Trigonal Na11Li3Co2O9 from first principles

The starting structure is that of Na14Mn2O9 (P3), with Mn replaced by Co, and the Na on one of its sites replaced by Li.

VASP relaxed the atoms and the lattice in PBE+U, with PBE PAW potentials (Li_sv, O, Na_pv, Co), a 520 eV cutoff, Gaussian smearing of 0.05 eV, U = 3.32 eV on Co d and 4×4×3 k-points along the computed cell's own vectors. r2SCAN was run once at that geometry, with no U, from the same starting spins. The spins are collinear and spin–orbit coupling is left out, so no moment has an orbital part. An atom's moment is the part within a sphere round it, so the atoms' moments needn't add up to the cell's. In a test, such moments on V to Ni lay typically 0.2 to 0.4 μB from measured ordered moments. In a test, a search of spin orders like the one below ended with antiparallel spins for three in four known antiferromagnets, and with parallel ones for seven in eight ferromagnets.

Computing times, on virtual CPUs of a shared Intel Xeon server
Method | k-points | Work | Runs | Total CPU time
PBE+U (VASP) | 4×4×3 | 1 cell of 25 atoms, relaxed | 3 | 49 min
r2SCAN (VASP) | 4×4×3 | 1 cell of 25 atoms, fixed geometry | 1 | 44 min
A total includes any relaxation, mostly from another method's geometry, and further runs for band edges, spin states, other properties or references, whose cells and meshes can differ.

A machine-learned potential finds that the relaxed structure, once disturbed, distorts and gains about 6 meV per atom or more. The PBE+U formation energy is against the pure elements, each relaxed by the same method but with no U on Co. It includes the fitted corrections of Wang et al. (2021) that the Materials Project uses: −0.687 eV for each O and −1.638 eV for each Co. In a test on known compounds, such values lay typically 0.05 eV per atom from measured enthalpies, and over 0.18 in one case of ten. It doesn't show whether the crystal is stable against other compounds.

Net spin moment of the 25-atom cell: PBE+U gives 6.00 μB, r2SCAN gives 6.00 μB
Formation energy: PBE+U gives −1.527 eV/atom
Volume: PBE+U gives 13.46 Å³ per atom

In PBE+U the state given has parallel spins, and a gap at the computed k-points. Its spins started with sizes of 4 μB on Co. The crystal was first relaxed from a start with parallel spins, and one other pattern of signs was then tried at that geometry. The first state is the one given. The other had antiparallel spins that cancel, and lay within 1 meV per atom of Co of it, above or below. So small a difference leaves the true order open. The relaxation kept the symmetry of the atoms and their starting spins. Any distortions of under 0.02 Å were then averaged out.

The crystal is trigonal (P3). Its 25-atom cell in extended XYZ format, in Å:
25
Lattice="6.5931 0 0 -3.2966 5.7098 0 0 0 8.9389" pbc="T T T"
Li 1.015 2.16 8.011
Li 0.918 5.509 8.011
Li -1.933 3.75 8.011
O 0 3.807 0.082
O 3.297 1.903 8.627
O 0 0 0.001
O 4.158 3.647 6.086
O 1.356 1.777 6.086
O 4.376 0.286 6.086
O -0.798 2.088 3.006
O 1.888 3.975 3.006
O -1.089 5.357 3.006
Na 0 0 2.259
Na 0 0 6.78
Na -0.8 2.166 5.406
Na 1.821 3.934 5.406
Na -1.021 5.32 5.406
Na 4.108 3.545 3.644
Na 1.469 1.785 3.644
Na 4.313 0.38 3.644
Na 2.348 3.714 0.703
Na 2.203 0.177 0.703
Na 5.338 1.819 0.703
Co 0 3.807 2.268
Co 3.297 1.903 6.679

Spin moments in μB, in the same order of atoms:
PBE+U: 0.00 0.00 0.00 0.04 0.07 0.00 0.06 0.06 0.06 0.06 0.06 0.06 0.00 0.00 0.00 0.00 0.00 0.00 0.00 0.00 0.00 0.00 0.00 2.64 2.61
r2SCAN: 0.00 0.00 0.00 0.06 0.10 0.00 0.07 0.07 0.07 0.08 0.08 0.08 0.00 0.00 0.00 0.00 0.00 0.00 0.00 0.00 0.00 0.00 0.00 2.58 2.54